Relaxed structures: Sr2SnO4

In Sr2SnO4, one Sn atom in 4 was replaced by Ge or Pb. All runs used one cell of 28 atoms, in which the atoms and the lattice relaxed.

Ge substituting for Sn in Sr2SnO4 (P42/ncm), 1 in 4, relaxed in HSE06:
{"group": "C2/m", "cell": {"a": 7.956, "b": 7.964, "c": 12.635, "beta": 90.21}, "sites": [["Ge", "2b", 0, 0.5, 0], ["O", "4g", 0, 0.2588, 0], ["O", "4h", 0, 0.2055, 0.5], ["O", "4i", 0.0123, 0.5, 0.85], ["O", "4i", 0.0152, 0, 0.1599], ["O", "4i", 0.2054, 0.5, 0.5117], ["O", "4i", 0.2414, 0.5, 0.0089], ["O", "8j", 0.2469, 0.2669, 0.3356], ["Sn", "2a", 0, 0, 0], ["Sn", "4f", 0.25, 0.25, 0.5], ["Sr", "4i", 0.0001, 0, 0.349], ["Sr", "4i", 0.0108, 0.5, 0.3453], ["Sr", "8j", 0.2488, 0.2543, 0.858]]}

Ge substituting for Sn in Sr2SnO4 (P42/ncm), 1 in 4, relaxed in r2SCAN (doubtful: this method may have relaxed the cell to another structure than the given one):
{"group": "C2/m", "cell": {"a": 8.033, "b": 8.01, "c": 12.516, "beta": 90.05}, "sites": [["Ge", "2d", 0, 0.5, 0.5], ["O", "4g", 0, 0.2475, 0], ["O", "4h", 0, 0.2588, 0.5], ["O", "4i", 0.0151, 0.5, 0.3486], ["O", "4i", 0.018, 0, 0.6617], ["O", "4i", 0.2415, 0.5, 0.5105], ["O", "4i", 0.2471, 0.5, 0.0209], ["O", "8j", 0.2496, 0.2779, 0.8353], ["Sn", "2c", 0, 0, 0.5], ["Sn", "4e", 0.25, 0.25, 0], ["Sr", "4i", 0.0083, 0.5, 0.8478], ["Sr", "4i", 0.0085, 0, 0.1479], ["Sr", "8j", 0.2498, 0.2546, 0.3577]]}

Ge substituting for Sn in Sr2SnO4 (P42/ncm), 1 in 4, relaxed in HISS:
{"group": "C2/m", "cell": {"a": 7.884, "b": 7.89, "c": 12.637, "beta": 90.16}, "sites": [["Ge", "2b", 0, 0.5, 0], ["O", "4g", 0, 0.2588, 0], ["O", "4h", 0, 0.2054, 0.5], ["O", "4i", 0.0053, 0.5, 0.8505], ["O", "4i", 0.0071, 0, 0.1591], ["O", "4i", 0.2049, 0.5, 0.5072], ["O", "4i", 0.2411, 0.5, 0.0039], ["O", "8j", 0.2476, 0.2599, 0.3362], ["Sn", "2a", 0, 0, 0], ["Sn", "4f", 0.25, 0.25, 0.5], ["Sr", "4i", 0.0014, 0, 0.3486], ["Sr", "4i", 0.0065, 0.5, 0.3451], ["Sr", "8j", 0.2493, 0.2515, 0.8578]]}

Pb substituting for Sn in Sr2SnO4 (P42/ncm), 1 in 4, relaxed in HSE06:
{"group": "C2/m", "cell": {"a": 8.26, "b": 8.295, "c": 12.378, "beta": 90.05}, "sites": [["O", "4g", 0, 0.2556, 0], ["O", "4h", 0, 0.2499, 0.5], ["O", "4i", 0.049, 0.5, 0.8366], ["O", "4i", 0.0492, 0, 0.1681], ["O", "4i", 0.2441, 0.5, 0.0358], ["O", "4i", 0.2498, 0, 0.4715], ["O", "8j", 0.25, 0.2941, 0.3382], ["Pb", "2a", 0, 0, 0], ["Sn", "2b", 0, 0.5, 0], ["Sn", "4f", 0.25, 0.25, 0.5], ["Sr", "4i", 0.0151, 0.5, 0.3537], ["Sr", "4i", 0.0165, 0, 0.6438], ["Sr", "8j", 0.2492, 0.2662, 0.8517]]}

Pb substituting for Sn in Sr2SnO4 (P42/ncm), 1 in 4, relaxed in PBEsol:
{"group": "C2/m", "cell": {"a": 8.269, "b": 8.317, "c": 12.297, "beta": 90.06}, "sites": [["O", "4g", 0, 0.2559, 0], ["O", "4h", 0, 0.25, 0.5], ["O", "4i", 0.0523, 0.5, 0.8354], ["O", "4i", 0.0533, 0, 0.1701], ["O", "4i", 0.2438, 0.5, 0.04], ["O", "4i", 0.2498, 0, 0.4686], ["O", "8j", 0.2499, 0.2975, 0.3368], ["Pb", "2a", 0, 0, 0], ["Sn", "2b", 0, 0.5, 0], ["Sn", "4f", 0.25, 0.25, 0.5], ["Sr", "4i", 0.0163, 0.5, 0.3539], ["Sr", "4i", 0.0178, 0, 0.6435], ["Sr", "8j", 0.2493, 0.2673, 0.8518]]}

Pb substituting for Sn in Sr2SnO4 (P42/ncm), 1 in 4, relaxed in r2SCAN:
{"group": "C2/m", "cell": {"a": 8.255, "b": 8.294, "c": 12.445, "beta": 90.06}, "sites": [["O", "4g", 0, 0.256, 0], ["O", "4h", 0, 0.2501, 0.5], ["O", "4i", 0.047, 0.5, 0.8365], ["O", "4i", 0.0475, 0, 0.1689], ["O", "4i", 0.2438, 0.5, 0.0351], ["O", "4i", 0.2497, 0, 0.4732], ["O", "8j", 0.2499, 0.2914, 0.338], ["Pb", "2a", 0, 0, 0], ["Sn", "2b", 0, 0.5, 0], ["Sn", "4f", 0.25, 0.25, 0.5], ["Sr", "4i", 0.0134, 0.5, 0.3538], ["Sr", "4i", 0.015, 0, 0.6436], ["Sr", "8j", 0.2493, 0.2648, 0.8517]]}

Pb substituting for Sn in Sr2SnO4 (P42/ncm), 1 in 4, relaxed in r2SCAN+rVV10:
{"group": "C2/m", "cell": {"a": 8.217, "b": 8.258, "c": 12.425, "beta": 90.07}, "sites": [["O", "4g", 0, 0.2559, 0], ["O", "4h", 0, 0.2501, 0.5], ["O", "4i", 0.0462, 0.5, 0.8362], ["O", "4i", 0.0467, 0, 0.1692], ["O", "4i", 0.2439, 0.5, 0.0348], ["O", "4i", 0.2498, 0, 0.4737], ["O", "8j", 0.2499, 0.2905, 0.3377], ["Pb", "2a", 0, 0, 0], ["Sn", "2b", 0, 0.5, 0], ["Sn", "4f", 0.25, 0.25, 0.5], ["Sr", "4i", 0.0127, 0.5, 0.3537], ["Sr", "4i", 0.0143, 0, 0.6436], ["Sr", "8j", 0.2494, 0.2642, 0.8517]]}

Pb substituting for Sn in Sr2SnO4 (P42/ncm), 1 in 4, relaxed in HISS:
{"group": "C2/m", "cell": {"a": 8.189, "b": 8.218, "c": 12.384, "beta": 90.05}, "sites": [["O", "4g", 0, 0.2553, 0], ["O", "4h", 0, 0.25, 0.5], ["O", "4i", 0.0457, 0.5, 0.8372], ["O", "4i", 0.0458, 0, 0.1671], ["O", "4i", 0.2445, 0.5, 0.0326], ["O", "4i", 0.2498, 0, 0.4742], ["O", "8j", 0.25, 0.2907, 0.3388], ["Pb", "2a", 0, 0, 0], ["Sn", "2b", 0, 0.5, 0], ["Sn", "4f", 0.25, 0.25, 0.5], ["Sr", "4i", 0.0136, 0.5, 0.3536], ["Sr", "4i", 0.0149, 0, 0.6441], ["Sr", "8j", 0.2493, 0.2647, 0.8517]]}
